Tetragonal TaPd6Al from first principles

The starting structure is a calculated one from the Alexandria database (agm005769145).

Method
PBEsol: plane-wave DFT (our DFT code), gave the structure
HSE06: hybrid DFT (our DFT code), relaxed for itself
MACE-MPA-0: machine-learned potential, relaxed for itself

Computing times, on virtual CPUs of a shared AMD EPYC server
Method | k-points | One run
PBEsol (our DFT code) | 10×10×5 | 40 s on 1 CPU
r2SCAN-L (VASP) | 10×10×5 | not given
r2SCAN+SOC (our DFT code) | 10×10×5 | 79 s on 2 CPUs
HSE06 (our DFT code) | 8×8×4 | 58 s on 6 CPUs
MACE-MPA-0 | n/a | under 1 s on 1 CPU
One run is the wall time to compute the 8-atom cell from scratch, at fixed geometry with those k-points, plus any analysis of its bands, orbitals and charges, which differs between methods.

The resistivity is only the part that phonons cause in a perfect, ordered crystal, by the Boltzmann equation with harmonic phonons and no thermal expansion. In tests, half of 74 compounds measured 1.1 to 2 times r2SCAN's value, or 1.2 to 2.1 times PBEsol's, in part from their defects. A quarter measured more, carbides often several times as much, and a few about a third less than was computed. Spin-orbit coupling is left out, and can matter with Ta: in tests with Ta, W, Re, Ir and Pt, leaving it out put the resistivity 4 to 36% low. The mean over directions is the inverse of the mean conductivity, and is near a polycrystal's value. HSE06 tends to make a metal's bands too wide and its moments too large, so a GGA is often nearer to measurement.

Properties
Property | Method and value
Formation energy (eV/atom) | PBEsol gives −0.627, HSE06 gives −0.746, MACE-MPA-0 gives −0.590
Volume per atom (Å³) | PBEsol gives 14.60, HSE06 gives 14.80, MACE-MPA-0 gives 15.28
Resistivity from phonons at 300 K (mean over directions), in μΩ cm | PBEsol gives 15.8
Bulk modulus (GPa) | PBEsol gives 212, MACE-MPA-0 gives 195

It has no band gap in PBEsol. It has none in HSE06 either.

Stability
At 0 K, PBEsol finds no imaginary vibration in a supercell of 144 atoms.

Structure
{"space_group": "P4/mmm (No. 123)", "abc_angstrom": [3.883, 3.883, 7.746], "angles": [90, 90, 90], "sites": [["Al", "1b", 0, 0, 0.5], ["Pd", "1c", 0.5, 0.5, 0], ["Pd", "1d", 0.5, 0.5, 0.5], ["Pd", "4i", 0, 0.5, 0.2481], ["Ta", "1a", 0, 0, 0]]}